Relaxed structures: Al5C3N

In Al5C3N, every Al atom was replaced by Sc, Ga or In. Each began in the structure of Al5C3N, and the atoms and the lattice relaxed within its symmetry.

Ga5C3N (P63mc), held on the lattice of Al5C3N, relaxed in PBEsol (VASP):
{"group": "P6_3mc", "cell": {"a": 3.292, "c": 21.711}, "sites": [["C", "2a", 0, 0, 0.0026], ["C", "2a", 0, 0, 0.2477], ["C", "2b", "1/3", "2/3", 0.3675], ["Ga", "2a", 0, 0, 0.1577], ["Ga", "2a", 0, 0, 0.3499], ["Ga", "2b", "1/3", "2/3", 0.0438], ["Ga", "2b", "1/3", "2/3", 0.26], ["Ga", "2b", "1/3", "2/3", 0.4543], ["N", "2b", "1/3", "2/3", 0.1295]]}
